Relaxed structures: Zr3Pd2NiAl3

A uniaxial stress strained Zr3Pd2NiAl3 along [11-20]. Positive strain is tensile. Indices refer to the conventional cell of the ordered crystal (P-62m). The atoms and the rest of the lattice relaxed, so that the only stress is the imposed one.

Zr3Pd2NiAl3 (P-62m), -1% uniaxial strain along [11-20], relaxed in r2SCAN (VASP):
{"group": "Amm2", "cell": {"a": 3.576, "b": 12.23, "c": 7.011}, "sites": [["Al", "2b", 0.5, 0, 0.2412], ["Al", "4e", 0.5, 0.1206, 0.8794], ["Ni", "2a", 0, 0, 0], ["Pd", "4e", 0.5, 0.1667, 0.5001], ["Zr", "2a", 0, 0, 0.6009], ["Zr", "4d", 0, 0.1992, 0.1995]]}

Zr3Pd2NiAl3 (P-62m), -1% uniaxial strain along [11-20], relaxed in PBEsol (VASP):
{"group": "Amm2", "cell": {"a": 3.538, "b": 12.19, "c": 6.981}, "sites": [["Al", "2b", 0.5, 0, 0.2443], ["Al", "4e", 0.5, 0.1222, 0.8779], ["Ni", "2a", 0, 0, 0.9999], ["Pd", "4e", 0.5, 0.1667, 0.5001], ["Zr", "2a", 0, 0, 0.6019], ["Zr", "4d", 0, 0.1987, 0.199]]}

Zr3Pd2NiAl3 (P-62m), -0.5% uniaxial strain along [11-20], relaxed in r2SCAN (VASP):
{"group": "Amm2", "cell": {"a": 3.553, "b": 12.257, "c": 7.047}, "sites": [["Al", "2b", 0.5, 0, 0.2419], ["Al", "4e", 0.5, 0.1209, 0.8791], ["Ni", "2a", 0, 0, 0.9999], ["Pd", "4e", 0.5, 0.1667, 0.5001], ["Zr", "2a", 0, 0, 0.6018], ["Zr", "4d", 0, 0.1989, 0.1991]]}

Zr3Pd2NiAl3 (P-62m), -0.5% uniaxial strain along [11-20], relaxed in PBEsol (VASP):
{"group": "Amm2", "cell": {"a": 3.519, "b": 12.206, "c": 7.016}, "sites": [["Al", "2b", 0.5, 0, 0.2447], ["Al", "4e", 0.5, 0.1224, 0.8776], ["Ni", "2a", 0, 0, 0.9999], ["Pd", "4e", 0.5, 0.1667, 0.5001], ["Zr", "2a", 0, 0, 0.6026], ["Zr", "4d", 0, 0.1985, 0.1987]]}

Zr3Pd2NiAl3 (P-62m), +0.5% uniaxial strain along [11-20], relaxed in r2SCAN (VASP):
{"group": "Amm2", "cell": {"a": 3.524, "b": 12.268, "c": 7.117}, "sites": [["Al", "2b", 0.5, 0, 0.7573], ["Al", "4e", 0.5, 0.1213, 0.1213], ["Ni", "2a", 0, 0, 0.9998], ["Pd", "4e", 0.5, 0.1667, 0.5002], ["Zr", "2a", 0, 0, 0.397], ["Zr", "4d", 0, 0.1987, 0.8015]]}

Zr3Pd2NiAl3 (P-62m), +0.5% uniaxial strain along [11-20], relaxed in PBEsol (VASP):
{"group": "Amm2", "cell": {"a": 3.491, "b": 12.216, "c": 7.086}, "sites": [["Al", "2b", 0.5, 0, 0.7544], ["Al", "4e", 0.5, 0.1227, 0.1228], ["Ni", "2a", 0, 0, 0.9998], ["Pd", "4e", 0.5, 0.1667, 0.5001], ["Zr", "2a", 0, 0, 0.3963], ["Zr", "4d", 0, 0.1984, 0.8018]]}

Zr3Pd2NiAl3 (P-62m), +1% uniaxial strain along [11-20], relaxed in r2SCAN (VASP):
{"group": "Amm2", "cell": {"a": 3.513, "b": 12.267, "c": 7.153}, "sites": [["Al", "2b", 0.5, 0, 0.7569], ["Al", "4e", 0.5, 0.1214, 0.1214], ["Ni", "2a", 0, 0, 0.9996], ["Pd", "4e", 0.5, 0.1667, 0.5004], ["Zr", "2a", 0, 0, 0.3965], ["Zr", "4d", 0, 0.1987, 0.8017]]}

Zr3Pd2NiAl3 (P-62m), +1% uniaxial strain along [11-20], relaxed in PBEsol (VASP):
{"group": "Amm2", "cell": {"a": 3.479, "b": 12.218, "c": 7.122}, "sites": [["Al", "2b", 0.5, 0, 0.754], ["Al", "4e", 0.5, 0.1228, 0.1229], ["Ni", "2a", 0, 0, 0.9996], ["Pd", "4e", 0.5, 0.1667, 0.5003], ["Zr", "2a", 0, 0, 0.3958], ["Zr", "4d", 0, 0.1983, 0.8021]]}

Zr3Pd2NiAl3 (P-62m), +1% uniaxial strain along [11-20], other dimensions held, relaxed in r2SCAN (VASP):
{"group": "Amm2", "cell": {"a": 3.537, "b": 12.266, "c": 7.153}, "sites": [["Al", "2b", 0.5, 0, 0.7574], ["Al", "4e", 0.5, 0.1212, 0.1212], ["Ni", "2a", 0, 0, 0.9996], ["Pd", "4e", 0.5, 0.1667, 0.5003], ["Zr", "2a", 0, 0, 0.3968], ["Zr", "4d", 0, 0.1989, 0.8016]]}

Zr3Pd2NiAl3 (P-62m), +1% uniaxial strain along [11-20], other dimensions held, relaxed in PBEsol (VASP):
{"group": "Amm2", "cell": {"a": 3.504, "b": 12.213, "c": 7.122}, "sites": [["Al", "2b", 0.5, 0, 0.7544], ["Al", "4e", 0.5, 0.1226, 0.1227], ["Ni", "2a", 0, 0, 0.9996], ["Pd", "4e", 0.5, 0.1667, 0.5003], ["Zr", "2a", 0, 0, 0.3962], ["Zr", "4d", 0, 0.1985, 0.8019]]}
